Relaxed structures: K2AgCuTe2

In K2AgCuTe2, every K atom was replaced by Na or Rb. Each began in the structure of K2AgCuTe2, and the atoms and the lattice relaxed within its symmetry.

K2AgCuTe2 (P-6m2), relaxed in PBEsol+D3(BJ) (SIESTA) (doubtful: it relaxed to a cell whose proportions differ from the given one's by over 8%):
{"group": "P-6m2", "cell": {"a": 4.579, "c": 8.858}, "sites": [["Ag", "1c", "1/3", "2/3", 0], ["Cu", "1f", "2/3", "1/3", 0.5], ["K", "2g", 0, 0, 0.252], ["Te", "1d", "1/3", "2/3", 0.5], ["Te", "1e", "2/3", "1/3", 0]]}

Na2AgCuTe2 (P-6m2), unstable to distortion according to a learned potential, relaxed in mBEEF (VASP):
{"group": "P-6m2", "cell": {"a": 4.551, "c": 8.475}, "sites": [["Ag", "1c", "1/3", "2/3", 0], ["Cu", "1f", "2/3", "1/3", 0.5], ["Na", "2g", 0, 0, 0.2535], ["Te", "1d", "1/3", "2/3", 0.5], ["Te", "1e", "2/3", "1/3", 0]]}

Rb2AgCuTe2 (P-6m2), relaxed in PBEsol+D3(BJ) (SIESTA):
{"group": "P-6m2", "cell": {"a": 4.594, "c": 9.624}, "sites": [["Ag", "1c", "1/3", "2/3", 0], ["Cu", "1f", "2/3", "1/3", 0.5], ["Rb", "2g", 0, 0, 0.2517], ["Te", "1d", "1/3", "2/3", 0.5], ["Te", "1e", "2/3", "1/3", 0]]}

Rb2AgCuTe2 (P-6m2), held on the lattice of K2AgCuTe2, relaxed in r2SCAN (VASP):
{"group": "P-6m2", "cell": {"a": 4.635, "c": 9.816}, "sites": [["Ag", "1c", "1/3", "2/3", 0], ["Cu", "1f", "2/3", "1/3", 0.5], ["Rb", "2g", 0, 0, 0.2515], ["Te", "1d", "1/3", "2/3", 0.5], ["Te", "1e", "2/3", "1/3", 0]]}
